Relaxed structures: Sc4Sb2PS

One point defect at a time was put into Sc4Sb2PS: S-on-P antisite; Sb-on-S antisite; Sc vacancy (next to 2 P, 1 S and 3 Sb). The perfect cell has 32 atoms. Its lattice was held, and the atoms relaxed.

Sc4Sb2PS (P2/m), relaxed in r2SCAN:
{"group": "P2/m", "cell": {"a": 6.771, "b": 3.91, "c": 6.91, "beta": 109.01}, "sites": [["P", "1f", 0, 0.5, 0.5], ["S", "1g", 0.5, 0, 0.5], ["Sb", "1a", 0, 0, 0], ["Sb", "1e", 0.5, 0.5, 0], ["Sc", "2m", 0.2372, 0, 0.7217], ["Sc", "2n", 0.2544, 0.5, 0.2759]]}

Sc4Sb2PS (P2/m), relaxed in PBEsol:
{"group": "P2/m", "cell": {"a": 6.658, "b": 3.839, "c": 6.867, "beta": 108.79}, "sites": [["P", "1f", 0, 0.5, 0.5], ["S", "1g", 0.5, 0, 0.5], ["Sb", "1a", 0, 0, 0], ["Sb", "1e", 0.5, 0.5, 0], ["Sc", "2m", 0.2372, 0, 0.7185], ["Sc", "2n", 0.2572, 0.5, 0.2801]]}

A neutral S-on-P antisite in Sc4Sb2PS (P2/m), 32-atom cell, relaxed in r2SCAN:
{"group": "C2/m", "cell": {"a": 13.541, "b": 15.641, "c": 7.945, "beta": 124.68}, "sites": [["P", "2c", 0, 0, 0.5], ["P", "4h", 0, 0.2504, 0.5], ["S", "2d", 0, 0.5, 0.5], ["S", "8j", 0.2493, 0.3754, 0.4998], ["Sb", "2a", 0, 0, 0], ["Sb", "2b", 0, 0.5, 0], ["Sb", "4g", 0, 0.2491, 0], ["Sb", "8j", 0.2495, 0.3752, 0.9989], ["Sc", "4i", 0.2388, 0, 0.7229], ["Sc", "4i", 0.2427, 0.5, 0.7263], ["Sc", "8j", 0.008, 0.1248, 0.2799], ["Sc", "8j", 0.0081, 0.3728, 0.2762], ["Sc", "8j", 0.2387, 0.2501, 0.7228]]}

A neutral S-on-P antisite in Sc4Sb2PS (P2/m), 32-atom cell, relaxed in PBEsol:
{"group": "C2/m", "cell": {"a": 13.315, "b": 15.357, "c": 7.876, "beta": 124.37}, "sites": [["P", "2c", 0, 0, 0.5], ["P", "4h", 0, 0.2503, 0.5], ["S", "2d", 0, 0.5, 0.5], ["S", "8j", 0.2496, 0.3752, 0.4998], ["Sb", "2a", 0, 0, 0], ["Sb", "2b", 0, 0.5, 0], ["Sb", "4g", 0, 0.2496, 0], ["Sb", "8j", 0.2496, 0.3752, 0.9991], ["Sc", "4i", 0.2382, 0, 0.7188], ["Sc", "4i", 0.2405, 0.5, 0.7205], ["Sc", "8j", 0.0096, 0.125, 0.2825], ["Sc", "8j", 0.0097, 0.3737, 0.2808], ["Sc", "8j", 0.2383, 0.2501, 0.7189]]}

A neutral Sb-on-S antisite in Sc4Sb2PS (P2/m), 32-atom cell, relaxed in r2SCAN:
{"group": "C2/m", "cell": {"a": 13.541, "b": 15.641, "c": 7.945, "beta": 124.68}, "sites": [["P", "8j", 0.2485, 0.3741, 0.5009], ["S", "2d", 0, 0.5, 0.5], ["S", "4h", 0, 0.2517, 0.5], ["Sb", "2a", 0, 0, 0], ["Sb", "2b", 0, 0.5, 0], ["Sb", "2c", 0, 0, 0.5], ["Sb", "4g", 0, 0.2563, 0], ["Sb", "8j", 0.2498, 0.3751, 0.9994], ["Sc", "4i", 0.2431, 0.5, 0.7239], ["Sc", "4i", 0.2492, 0.5, 0.2719], ["Sc", "8j", 0.0098, 0.3767, 0.2789], ["Sc", "8j", 0.0112, 0.1311, 0.2653], ["Sc", "8j", 0.242, 0.2502, 0.7228]]}

A neutral Sb-on-S antisite in Sc4Sb2PS (P2/m), 32-atom cell, relaxed in PBEsol:
{"group": "C2/m", "cell": {"a": 13.315, "b": 15.357, "c": 7.876, "beta": 124.37}, "sites": [["P", "8j", 0.2488, 0.3742, 0.501], ["S", "2d", 0, 0.5, 0.5], ["S", "4h", 0, 0.2514, 0.5], ["Sb", "2a", 0, 0, 0], ["Sb", "2b", 0, 0.5, 0], ["Sb", "2c", 0, 0, 0.5], ["Sb", "4g", 0, 0.258, 0], ["Sb", "8j", 0.2498, 0.1246, 0.9999], ["Sc", "4i", 0.2413, 0.5, 0.7204], ["Sc", "4i", 0.2493, 0.5, 0.2744], ["Sc", "8j", 0.0104, 0.3773, 0.284], ["Sc", "8j", 0.0122, 0.1325, 0.2671], ["Sc", "8j", 0.2404, 0.2501, 0.7197]]}

A neutral Sc vacancy (next to 2 P, 1 S and 3 Sb) in Sc4Sb2PS (P2/m), 32-atom cell, relaxed in r2SCAN:
31
Lattice="4.5219 0 6.5322 -6.7707 7.8204 0.0017 -6.7707 -7.8204 0.0017" pbc="T T T"
Sb -6.771 -3.941 0.012
Sb 0.002 0 0.02
Sb -6.771 3.941 0.012
Sc -2.259 -3.897 1.801
Sc -5.66 -1.952 1.776
Sc -8.957 0 1.782
Sc -5.66 1.952 1.776
Sc -2.259 3.897 1.801
Sc -5.701 -5.901 1.868
Sc -2.219 0 1.864
Sc -5.701 5.901 1.868
S -11.161 0 3.216
S -4.521 -3.925 3.279
P -7.894 -1.958 3.265
P -1.166 -2.01 3.256
S -4.504 0 3.293
P -7.894 1.958 3.265
P -1.166 2.01 3.256
S -4.521 3.925 3.279
Sc -3.382 -5.892 4.743
Sc -6.796 -3.938 4.72
Sc -6.786 0 4.72
Sc -6.796 3.938 4.72
Sc -3.382 5.892 4.743
Sc -3.319 -1.95 4.765
Sc -3.319 1.95 4.765
Sb -5.654 -1.958 6.53
Sb 1.101 -1.874 6.504
Sb -2.112 0 6.475
Sb 1.101 1.874 6.504
Sb -5.654 1.958 6.53

A neutral Sc vacancy (next to 2 P, 1 S and 3 Sb) in Sc4Sb2PS (P2/m), 32-atom cell, relaxed in PBEsol:
31
Lattice="4.447 0 6.4998 -6.6577 7.6783 0.0011 -6.6577 -7.6783 0.0011" pbc="T T T"
Sb -6.66 -3.874 0.012
Sb -10.005 -1.93 0.007
Sb -0.002 0 0.015
Sb -10.005 1.93 0.007
Sb -6.66 3.874 0.012
Sc -2.224 -3.811 1.811
Sc -5.561 -1.927 1.812
Sc -8.798 0 1.781
Sc -5.561 1.927 1.812
Sc -2.224 3.811 1.811
Sc -5.599 -5.795 1.88
Sc -2.179 0 1.889
Sc -5.599 5.795 1.88
P -7.766 -1.929 3.24
S -10.978 0 3.199
P -7.766 1.929 3.24
S -4.441 -3.847 3.259
P -1.135 -1.947 3.27
S -4.432 0 3.281
P -1.135 1.947 3.27
S -4.441 3.847 3.259
Sc -3.319 -5.781 4.682
Sc -6.677 -3.86 4.674
Sc -3.29 -1.924 4.713
Sc -6.669 0 4.675
Sc -3.29 1.924 4.713
Sc -6.677 3.86 4.674
Sc -3.319 5.781 4.682
Sb 1.05 -1.777 6.441
Sb -2.013 0 6.416
Sb 1.05 1.777 6.441
